Relaxed structures: SiC

In SiC, every Si atom was replaced by Ti, Sn or Hf. Each began in the structure of SiC, and the atoms and the lattice relaxed within its symmetry.

TiC (P63/mmc), relaxed in PBE (ABINIT):
{"group": "P6_3/mmc", "cell": {"a": 3.618, "c": 4.292}, "sites": [["C", "2c", "1/3", "2/3", 0.25], ["Ti", "2d", "1/3", "2/3", 0.75]]}

TiC (P63/mmc), relaxed in WC (GPAW):
{"group": "P6_3/mmc", "cell": {"a": 3.584, "c": 4.259}, "sites": [["C", "2c", "1/3", "2/3", 0.25], ["Ti", "2d", "1/3", "2/3", 0.75]]}

SnC (P63mc), relaxed in PBE (ABINIT):
{"group": "P6_3mc", "cell": {"a": 3.593, "c": 5.88}, "sites": [["C", "2b", "1/3", "2/3", 0.6247], ["Sn", "2b", "1/3", "2/3", 0.0003]]}

SnC (P63mc), relaxed in WC (GPAW):
{"group": "P6_3mc", "cell": {"a": 3.551, "c": 5.816}, "sites": [["C", "2b", "1/3", "2/3", 0.6248], ["Sn", "2b", "1/3", "2/3", 0.0002]]}

HfC (P63/mmc), relaxed in PBE (ABINIT):
{"group": "P6_3/mmc", "cell": {"a": 3.855, "c": 4.637}, "sites": [["C", "2c", "1/3", "2/3", 0.25], ["Hf", "2d", "1/3", "2/3", 0.75]]}

HfC (P63/mmc), relaxed in WC (GPAW):
{"group": "P6_3/mmc", "cell": {"a": 3.828, "c": 4.61}, "sites": [["C", "2c", "1/3", "2/3", 0.25], ["Hf", "2d", "1/3", "2/3", 0.75]]}
